Relaxed structures: GeSi2

One point defect at a time was put into GeSi2: Si vacancy (site 1 of 8); Si vacancy (site 4 of 8); Ge vacancy (next to 4 Ge). The perfect cell has 48 atoms. Its lattice was held, and the atoms relaxed.

GeSi2 (P3m1), relaxed in RPBE (VASP):
{"group": "P3m1", "cell": {"a": 3.959, "c": 19.412}, "sites": [["Ge", "1b", "1/3", "2/3", 0.4183], ["Ge", "1b", "1/3", "2/3", 0.9116], ["Ge", "1c", "2/3", "1/3", 0.0874], ["Ge", "1c", "2/3", "1/3", 0.958], ["Si", "1a", 0, 0, 0.1301], ["Si", "1a", 0, 0, 0.2527], ["Si", "1a", 0, 0, 0.6233], ["Si", "1a", 0, 0, 0.7462], ["Si", "1b", "1/3", "2/3", 0.292], ["Si", "1b", "1/3", "2/3", 0.7855], ["Si", "1c", "2/3", "1/3", 0.4612], ["Si", "1c", "2/3", "1/3", 0.5837]]}

A neutral Si vacancy (site 1 of 8) in GeSi2 (P3m1), 48-atom cell, relaxed in PBEsol (GPAW):
{"group": "P3m1", "cell": {"a": 7.806, "c": 19.109}, "sites": [["Ge", "1b", "1/3", "2/3", 0.0391], ["Ge", "1b", "1/3", "2/3", 0.9103], ["Ge", "1c", "2/3", "1/3", 0.0795], ["Ge", "1c", "2/3", "1/3", 0.5837], ["Ge", "3d", 0.164, 0.3281, 0.5866], ["Ge", "3d", 0.1659, 0.3318, 0.0854], ["Ge", "3d", 0.2971, 0.1485, 0.9029], ["Ge", "3d", 0.3272, 0.1636, 0.0339], ["Si", "1a", 0, 0, 0.2525], ["Si", "1a", 0, 0, 0.3767], ["Si", "1a", 0, 0, 0.7687], ["Si", "1b", "1/3", "2/3", 0.4198], ["Si", "1b", "1/3", "2/3", 0.5458], ["Si", "1c", "2/3", "1/3", 0.2093], ["Si", "1c", "2/3", "1/3", 0.71], ["Si", "3d", 0.0006, 0.5003, 0.3771], ["Si", "3d", 0.0012, 0.5006, 0.7492], ["Si", "3d", 0.1622, 0.3245, 0.7148], ["Si", "3d", 0.1664, 0.3328, 0.2122], ["Si", "3d", 0.3328, 0.1664, 0.4172], ["Si", "3d", 0.333, 0.1665, 0.5411], ["Si", "3d", 0.5004, 0.0009, 0.2521], ["Si", "3d", 0.5023, 0.0046, 0.872]]}

A neutral Si vacancy (site 1 of 8) in GeSi2 (P3m1), 48-atom cell, relaxed in RPBE (VASP):
{"group": "P3m1", "cell": {"a": 7.919, "c": 19.412}, "sites": [["Ge", "1a", 0, 0, 0.0837], ["Ge", "1a", 0, 0, 0.5826], ["Ge", "1c", "2/3", "1/3", 0.0409], ["Ge", "1c", "2/3", "1/3", 0.9113], ["Ge", "3d", 0.0011, 0.5005, 0.087], ["Ge", "3d", 0.0038, 0.5019, 0.5844], ["Ge", "3d", 0.1686, 0.3372, 0.0372], ["Ge", "3d", 0.1757, 0.3514, 0.9061], ["Si", "1a", 0, 0, 0.2126], ["Si", "1a", 0, 0, 0.709], ["Si", "1b", "1/3", "2/3", 0.2534], ["Si", "1b", "1/3", "2/3", 0.3768], ["Si", "1b", "1/3", "2/3", 0.7599], ["Si", "1c", "2/3", "1/3", 0.4186], ["Si", "1c", "2/3", "1/3", 0.543], ["Si", "3d", 0.0004, 0.5002, 0.2138], ["Si", "3d", 0.0057, 0.5029, 0.7123], ["Si", "3d", 0.1668, 0.3335, 0.5398], ["Si", "3d", 0.1669, 0.3338, 0.4168], ["Si", "3d", 0.3323, 0.1662, 0.8697], ["Si", "3d", 0.3331, 0.1665, 0.2534], ["Si", "3d", 0.3338, 0.1669, 0.3773], ["Si", "3d", 0.3341, 0.1671, 0.7477]]}

A neutral Si vacancy (site 4 of 8) in GeSi2 (P3m1), 48-atom cell, relaxed in PBEsol (GPAW):
{"group": "P3m1", "cell": {"a": 7.806, "c": 19.109}, "sites": [["Ge", "1a", 0, 0, 0.0414], ["Ge", "1a", 0, 0, 0.9123], ["Ge", "1b", "1/3", "2/3", 0.0916], ["Ge", "1b", "1/3", "2/3", 0.5793], ["Ge", "3d", 0.0011, 0.5005, 0.0419], ["Ge", "3d", 0.3, 0.15, 0.5722], ["Ge", "3d", 0.3329, 0.1665, 0.0886], ["Ge", "3d", 0.5003, 0.0007, 0.9118], ["Si", "1a", 0, 0, 0.4389], ["Si", "1b", "1/3", "2/3", 0.2207], ["Si", "1b", "1/3", "2/3", 0.7056], ["Si", "1c", "2/3", "1/3", 0.2548], ["Si", "1c", "2/3", "1/3", 0.3783], ["Si", "1c", "2/3", "1/3", 0.7394], ["Si", "1c", "2/3", "1/3", 0.866], ["Si", "3d", 0.0013, 0.5007, 0.4176], ["Si", "3d", 0.1617, 0.3234, 0.3835], ["Si", "3d", 0.1639, 0.3278, 0.2581], ["Si", "3d", 0.1661, 0.3321, 0.7447], ["Si", "3d", 0.1664, 0.3327, 0.8688], ["Si", "3d", 0.3279, 0.1639, 0.7013], ["Si", "3d", 0.3328, 0.1664, 0.2153], ["Si", "3d", 0.502, 0.0041, 0.5402]]}

A neutral Si vacancy (site 4 of 8) in GeSi2 (P3m1), 48-atom cell, relaxed in RPBE (VASP):
{"group": "P3m1", "cell": {"a": 7.919, "c": 19.412}, "sites": [["Ge", "1a", 0, 0, 0.0419], ["Ge", "1a", 0, 0, 0.9119], ["Ge", "1b", "1/3", "2/3", 0.0908], ["Ge", "1b", "1/3", "2/3", 0.5802], ["Ge", "3d", 0.0001, 0.5, 0.912], ["Ge", "3d", 0.0008, 0.5004, 0.0426], ["Ge", "3d", 0.3181, 0.1591, 0.5758], ["Ge", "3d", 0.3328, 0.1664, 0.0888], ["Si", "1a", 0, 0, 0.4285], ["Si", "1b", "1/3", "2/3", 0.2191], ["Si", "1b", "1/3", "2/3", 0.7067], ["Si", "1c", "2/3", "1/3", 0.2546], ["Si", "1c", "2/3", "1/3", 0.3775], ["Si", "1c", "2/3", "1/3", 0.7436], ["Si", "1c", "2/3", "1/3", 0.8681], ["Si", "3d", 0.0008, 0.5004, 0.4165], ["Si", "3d", 0.1638, 0.3275, 0.3809], ["Si", "3d", 0.1647, 0.3294, 0.2566], ["Si", "3d", 0.1663, 0.3325, 0.7456], ["Si", "3d", 0.1665, 0.3331, 0.8689], ["Si", "3d", 0.3306, 0.1653, 0.7043], ["Si", "3d", 0.3331, 0.1665, 0.2156], ["Si", "3d", 0.5003, 0.0007, 0.5382]]}

A neutral Ge vacancy (next to 4 Ge) in GeSi2 (P3m1), 48-atom cell, relaxed in PBEsol (GPAW):
{"group": "P3m1", "cell": {"a": 7.806, "c": 19.109}, "sites": [["Ge", "1a", 0, 0, 0.9266], ["Ge", "1b", "1/3", "2/3", 0.0839], ["Ge", "1b", "1/3", "2/3", 0.584], ["Ge", "3d", 0.2782, 0.1391, 0.0784], ["Ge", "3d", 0.3329, 0.1665, 0.5826], ["Ge", "3d", 0.5, 0.0001, 0.9166], ["Ge", "3d", 0.5049, 0.0098, 0.0458], ["Si", "1a", 0, 0, 0.4152], ["Si", "1a", 0, 0, 0.5392], ["Si", "1b", "1/3", "2/3", 0.211], ["Si", "1b", "1/3", "2/3", 0.7133], ["Si", "1c", "2/3", "1/3", 0.245], ["Si", "1c", "2/3", "1/3", 0.3718], ["Si", "1c", "2/3", "1/3", 0.7496], ["Si", "1c", "2/3", "1/3", 0.873], ["Si", "3d", 0.0002, 0.5001, 0.5394], ["Si", "3d", 0.1646, 0.3292, 0.8769], ["Si", "3d", 0.1648, 0.3295, 0.7516], ["Si", "3d", 0.1661, 0.3322, 0.2503], ["Si", "3d", 0.1664, 0.3329, 0.3749], ["Si", "3d", 0.3286, 0.1643, 0.2074], ["Si", "3d", 0.3332, 0.1666, 0.7099], ["Si", "3d", 0.5004, 0.0008, 0.4147]]}

A neutral Ge vacancy (next to 4 Ge) in GeSi2 (P3m1), 48-atom cell, relaxed in RPBE (VASP):
{"group": "P3m1", "cell": {"a": 7.919, "c": 19.412}, "sites": [["Ge", "1a", 0, 0, 0.911], ["Ge", "1b", "1/3", "2/3", 0.0861], ["Ge", "1b", "1/3", "2/3", 0.5822], ["Ge", "3d", 0.2844, 0.1422, 0.0826], ["Ge", "3d", 0.333, 0.1665, 0.582], ["Ge", "3d", 0.5009, 0.0018, 0.9164], ["Ge", "3d", 0.5041, 0.0083, 0.0464], ["Si", "1a", 0, 0, 0.4157], ["Si", "1a", 0, 0, 0.5388], ["Si", "1b", "1/3", "2/3", 0.2132], ["Si", "1b", "1/3", "2/3", 0.7106], ["Si", "1c", "2/3", "1/3", 0.2486], ["Si", "1c", "2/3", "1/3", 0.3738], ["Si", "1c", "2/3", "1/3", 0.7488], ["Si", "1c", "2/3", "1/3", 0.8714], ["Si", "3d", 0.1654, 0.3309, 0.7492], ["Si", "3d", 0.1662, 0.3325, 0.2525], ["Si", "3d", 0.1665, 0.333, 0.3759], ["Si", "3d", 0.1684, 0.3367, 0.8735], ["Si", "3d", 0.3299, 0.165, 0.211], ["Si", "3d", 0.3337, 0.1669, 0.7092], ["Si", "3d", 0.5001, 0.0003, 0.5388], ["Si", "3d", 0.5003, 0.0005, 0.4153]]}
